Relaxed structures: HfWTi2O8

In HfWTi2O8, every W atom was replaced by Nb or Mo. Each began in the structure of HfWTi2O8, and the atoms and the lattice relaxed within its symmetry.

HfMoTi2O8 (Cmmm), spin-polarized, relaxed in r2SCAN:
{"group": "Cmmm", "cell": {"a": 6.615, "b": 6.648, "c": 6.096}, "sites": [["Hf", "2a", 0, 0, 0], ["Mo", "2d", 0, 0, 0.5], ["O", "4g", 0.188, 0.5, 0], ["O", "4h", 0.1965, 0.5, 0.5], ["O", "8n", 0, 0.2059, 0.2573], ["Ti", "4l", 0, 0.5, 0.2501]]}
